Relaxed structures: V2SeS

Biaxial strain was applied to V2SeS in the (010) plane. Positive strain is tensile. Indices refer to the conventional cell of the ordered crystal (Pmmn). The atoms and the rest of the lattice relaxed, so that the only stress is the imposed one.

V2SeS (Pmmn), relaxed in PBEsol (VASP):
{"group": "Pmmn", "origin": 2, "cell": {"a": 3.209, "b": 6.133, "c": 5.724}, "sites": [["S", "2a", 0.25, 0.25, 0.5809], ["Se", "2b", 0.25, 0.75, 0.9179], ["V", "4e", 0.25, 0.5052, 0.29]]}

V2SeS (Pmmn), -1.6% biaxial strain in the (010) plane, relaxed in PBEsol (VASP):
{"group": "Pmmn", "origin": 2, "cell": {"a": 3.157, "b": 6.203, "c": 5.632}, "sites": [["S", "2a", 0.25, 0.25, 0.5801], ["Se", "2b", 0.25, 0.75, 0.9189], ["V", "4e", 0.25, 0.5053, 0.2873]]}

V2SeS (Pmmn), -0.8% biaxial strain in the (010) plane, relaxed in PBEsol (VASP):
{"group": "Pmmn", "origin": 2, "cell": {"a": 3.183, "b": 6.167, "c": 5.678}, "sites": [["S", "2a", 0.25, 0.25, 0.5805], ["Se", "2b", 0.25, 0.75, 0.9184], ["V", "4e", 0.25, 0.5052, 0.2887]]}

V2SeS (Pmmn), +0.8% biaxial strain in the (010) plane, relaxed in PBEsol (VASP):
{"group": "Pmmn", "origin": 2, "cell": {"a": 3.234, "b": 6.099, "c": 5.769}, "sites": [["S", "2a", 0.25, 0.25, 0.5812], ["Se", "2b", 0.25, 0.75, 0.9172], ["V", "4e", 0.25, 0.5052, 0.2915]]}

V2SeS (Pmmn), +1.6% biaxial strain in the (010) plane, relaxed in PBEsol (VASP):
{"group": "Pmmn", "origin": 2, "cell": {"a": 3.26, "b": 6.064, "c": 5.815}, "sites": [["S", "2a", 0.25, 0.25, 0.5815], ["Se", "2b", 0.25, 0.75, 0.9164], ["V", "4e", 0.25, 0.5053, 0.2929]]}

V2SeS (Pmmn), +1.6% biaxial strain in the (010) plane, other dimensions held, relaxed in PBEsol (VASP):
{"group": "Pmmn", "origin": 2, "cell": {"a": 3.26, "b": 6.133, "c": 5.815}, "sites": [["S", "2a", 0.25, 0.25, 0.5812], ["Se", "2b", 0.25, 0.75, 0.9158], ["V", "4e", 0.25, 0.5054, 0.2934]]}
